Computed properties of CaMn2SbBi (P3m1)

The starting structure is that of CaMn2Sb2 (P-3m1), with half of the Sb replaced by Bi in one ordered arrangement.

The geometry is from LDA (VASP, 500 eV cutoff) under symmetry constraints. Values from the machine-learned potential PET-OMat-S follow a separate relaxation.

Computing times, on virtual CPUs of a shared server
Method | k-points | One run
LDA (VASP) | 10×10×5 | 4.2 min on 1 CPU
PET-OMat-S | n/a | under 1 s on 1 CPU
One run is the wall time to compute the 5-atom cell from scratch, at fixed geometry with those k-points, plus any analysis of its bands, orbitals and charges, which differs between methods.

The density of states is a broadened average over interpolated bands, and can be 20% or more from the value at the Fermi level itself. The orbitals' densities at the program's own Fermi level add up to more than the LDA density of states. Two such values in three are over 10% too low, and some by half. The formation energy's elemental references include antiferromagnetic fcc Mn. Bulk CaMn2SbBi was computed with one antiparallel order, which can lower its symmetry. At its relaxed geometry under LDA, the parallel order ends about 250 meV per magnetic atom higher, and no other order was tried.

Method | Formation energy (eV/atom) | Volume per atom (Å³) | Bulk modulus (GPa) | Density of states at E_F (states/eV per atom)
LDA | 0.032 | 23.40 | n/a | 0.51
PET-OMat-S | −0.084 | 27.26 | 31 | n/a

It has no band gap in LDA, and the states at the Fermi level are mainly Mn d.

At 0 K, PET-OMat-S finds no imaginary vibration in a supercell of 40 atoms. In LDA it is unstable against its elements.

Trigonal, P3m1 (No. 156), with a = 4.241 Å, c = 7.512 Å
Ca 1a (0, 0, 0.991)
Mn 1c (2/3, 1/3, 0.603), 1b (1/3, 2/3, 0.408)
Sb 1b (1/3, 2/3, 0.741)
Bi 1c (2/3, 1/3, 0.256)